Relaxed structures: GaAl2BN4

In GaAl2BN4, every Al atom was replaced by Sc or In. Each began in the structure of GaAl2BN4, and the atoms and the lattice relaxed within its symmetry.

GaAl2BN4 (P3m1), unstable to distortion according to a learned potential, relaxed in PBEsol (VASP):
{"group": "P3m1", "cell": {"a": 3.014, "c": 9.763}, "sites": [["Al", "1c", "2/3", "1/3", 0.5152], ["Al", "1c", "2/3", "1/3", 0.9819], ["B", "1a", 0, 0, 0.7628], ["Ga", "1a", 0, 0, 0.2503], ["N", "1a", 0, 0, 0.4484], ["N", "1a", 0, 0, 0.9176], ["N", "1c", "2/3", "1/3", 0.1739], ["N", "1c", "2/3", "1/3", 0.7099]]}

GaSc2BN4 (P3m1), unstable to distortion according to a learned potential, relaxed in PBEsol (VASP):
{"group": "P3m1", "cell": {"a": 3.252, "c": 10.116}, "sites": [["B", "1a", 0, 0, 0.7672], ["Ga", "1a", 0, 0, 0.2478], ["N", "1a", 0, 0, 0.4385], ["N", "1a", 0, 0, 0.9101], ["N", "1c", "2/3", "1/3", 0.1854], ["N", "1c", "2/3", "1/3", 0.7222], ["Sc", "1c", "2/3", "1/3", 0.513], ["Sc", "1c", "2/3", "1/3", 0.9758]]}

GaSc2BN4 (P3m1), held on the lattice of GaAl2BN4, relaxed in PBEsol (VASP):
{"group": "P3m1", "cell": {"a": 3.014, "c": 9.763}, "sites": [["B", "1a", 0, 0, 0.76], ["Ga", "1a", 0, 0, 0.2489], ["N", "1a", 0, 0, 0.4356], ["N", "1a", 0, 0, 0.9057], ["N", "1c", "2/3", "1/3", 0.1865], ["N", "1c", "2/3", "1/3", 0.7223], ["Sc", "1c", "2/3", "1/3", 0.5181], ["Sc", "1c", "2/3", "1/3", 0.9828]]}
